Relaxed structures: CaGe2

The crystal structure of CaGe2 was changed from R-3m to C2/m, P-3m1, MoSi2 type or P63mc. The composition was held, and the atoms and the lattice relaxed within each structure's symmetry.

CaGe2 (R-3m), relaxed in PBEsol (VASP):
{"group": "R-3m", "cell": {"a": 3.991, "c": 29.899}, "sites": [["Ca", "6c", 0, 0, 0.0803], ["Ge", "6c", 0, 0, 0.1852], ["Ge", "6c", 0, 0, 0.3503]]}

CaGe2 (R-3m), relaxed in LDA (CP2K):
{"group": "R-3m", "cell": {"a": 3.946, "c": 29.689}, "sites": [["Ca", "6c", 0, 0, 0.0804], ["Ge", "6c", 0, 0, 0.185], ["Ge", "6c", 0, 0, 0.3503]]}

CaGe2 (Cmmm), relaxed in PBEsol (VASP):
{"group": "Cmmm", "cell": {"a": 4.546, "b": 7.169, "c": 4.153}, "sites": [["Ca", "2a", 0, 0, 0], ["Ge", "4j", 0, 0.3277, 0.5]]}

CaGe2 (I4/mmm), relaxed in PBEsol (VASP):
{"group": "I4/mmm", "cell": {"a": 3.526, "c": 10.291}, "sites": [["Ca", "2a", 0, 0, 0], ["Ge", "4e", 0, 0, 0.2991]]}

CaGe2 (P63mc), relaxed in PBEsol (VASP):
{"group": "P6_3mc", "cell": {"a": 3.987, "c": 10.013}, "sites": [["Ca", "2b", "1/3", "2/3", 0.2918], ["Ge", "2a", 0, 0, 0.4992], ["Ge", "2b", "1/3", "2/3", 0.606]]}

CaGe2 (P63mc), relaxed in r2SCAN (VASP):
{"group": "P6_3mc", "cell": {"a": 4.004, "c": 10.149}, "sites": [["Ca", "2b", "1/3", "2/3", 0.2923], ["Ge", "2a", 0, 0, 0], ["Ge", "2b", "1/3", "2/3", 0.6047]]}

CaGe2 (P63mc), relaxed in LDA (CP2K):
{"group": "P6_3mc", "cell": {"a": 3.946, "c": 9.929}, "sites": [["Ca", "2b", "1/3", "2/3", 0.292], ["Ge", "2a", 0, 0, 0.4993], ["Ge", "2b", "1/3", "2/3", 0.6057]]}
